Relaxed structures: SnGeSi2O8

A uniaxial stress strained SnGeSi2O8 along [010]. Positive strain is tensile. Indices refer to the conventional cell of the ordered crystal (Pmmm). The atoms and the rest of the lattice relaxed, so that the only stress is the imposed one.

SnGeSi2O8 (Pmmm), +0.5% uniaxial strain along [010], relaxed in PBEsol (GPAW):
{"group": "Pmmm", "cell": {"a": 2.868, "b": 6.23, "c": 6.302}, "sites": [["Ge", "1d", 0.5, 0, 0.5], ["O", "2m", 0, 0.2808, 0], ["O", "2n", 0, 0.2018, 0.5], ["O", "2s", 0.5, 0, 0.1864], ["O", "2t", 0.5, 0.5, 0.3233], ["Si", "1a", 0, 0, 0], ["Si", "1g", 0, 0.5, 0.5], ["Sn", "1f", 0.5, 0.5, 0]]}

SnGeSi2O8 (Pmmm), +1% uniaxial strain along [010], relaxed in PBEsol (GPAW):
{"group": "Pmmm", "cell": {"a": 2.862, "b": 6.261, "c": 6.305}, "sites": [["Ge", "1d", 0.5, 0, 0.5], ["O", "2m", 0, 0.2808, 0], ["O", "2n", 0, 0.2016, 0.5], ["O", "2s", 0.5, 0, 0.1861], ["O", "2t", 0.5, 0.5, 0.3234], ["Si", "1a", 0, 0, 0], ["Si", "1g", 0, 0.5, 0.5], ["Sn", "1f", 0.5, 0.5, 0]]}

SnGeSi2O8 (Pmmm), +1.5% uniaxial strain along [010], relaxed in PBEsol (GPAW):
{"group": "Pmmm", "cell": {"a": 2.856, "b": 6.292, "c": 6.308}, "sites": [["Ge", "1d", 0.5, 0, 0.5], ["O", "2m", 0, 0.2808, 0], ["O", "2n", 0, 0.2013, 0.5], ["O", "2s", 0.5, 0, 0.1859], ["O", "2t", 0.5, 0.5, 0.3235], ["Si", "1a", 0, 0, 0], ["Si", "1g", 0, 0.5, 0.5], ["Sn", "1f", 0.5, 0.5, 0]]}

SnGeSi2O8 (Pmmm), +1.5% uniaxial strain along [010], other dimensions held, relaxed in PBEsol (GPAW):
{"group": "Pmmm", "cell": {"a": 2.874, "b": 6.292, "c": 6.3}, "sites": [["Ge", "1d", 0.5, 0, 0.5], ["O", "2m", 0, 0.281, 0], ["O", "2n", 0, 0.2013, 0.5], ["O", "2s", 0.5, 0, 0.186], ["O", "2t", 0.5, 0.5, 0.3236], ["Si", "1a", 0, 0, 0], ["Si", "1g", 0, 0.5, 0.5], ["Sn", "1f", 0.5, 0.5, 0]]}
